Relaxed structures: Ru2Ir2Co

A uniaxial stress strained Ru2Ir2Co along [0001]. Positive strain is tensile. The atoms and the rest of the lattice relaxed, so that the only stress is the imposed one.

Ru2Ir2Co (R3m), +1.5% uniaxial strain along [0001], spin-polarized, relaxed in PBEsol (VASP):
{"group": "R3m", "cell": {"a": 2.655, "c": 32.61}, "sites": [["Co", "3a", 0, 0, 0.7993], ["Ir", "3a", 0, 0, 0.0008], ["Ir", "3a", 0, 0, 0.1978], ["Ru", "3a", 0, 0, 0.403], ["Ru", "3a", 0, 0, 0.5991]]}

Ru2Ir2Co (R3m), +3% uniaxial strain along [0001], spin-polarized, relaxed in PBEsol (VASP):
{"group": "R3m", "cell": {"a": 2.65, "c": 33.091}, "sites": [["Co", "3a", 0, 0, 0.2007], ["Ir", "3a", 0, 0, 0.8019], ["Ir", "3a", 0, 0, 0.9993], ["Ru", "3a", 0, 0, 0.4008], ["Ru", "3a", 0, 0, 0.5973]]}

Ru2Ir2Co (R3m), +4.5% uniaxial strain along [0001], spin-polarized, relaxed in PBEsol (VASP):
{"group": "R3m", "cell": {"a": 2.645, "c": 33.573}, "sites": [["Co", "3a", 0, 0, 0.7993], ["Ir", "3a", 0, 0, 0.0006], ["Ir", "3a", 0, 0, 0.1984], ["Ru", "3a", 0, 0, 0.4024], ["Ru", "3a", 0, 0, 0.5993]]}

Ru2Ir2Co (R3m), +4.5% uniaxial strain along [0001], other dimensions held, spin-polarized, relaxed in PBEsol (VASP):
{"group": "R3m", "cell": {"a": 2.662, "c": 33.573}, "sites": [["Co", "3a", 0, 0, 0.7993], ["Ir", "3a", 0, 0, 0.0006], ["Ir", "3a", 0, 0, 0.1985], ["Ru", "3a", 0, 0, 0.4023], ["Ru", "3a", 0, 0, 0.5993]]}
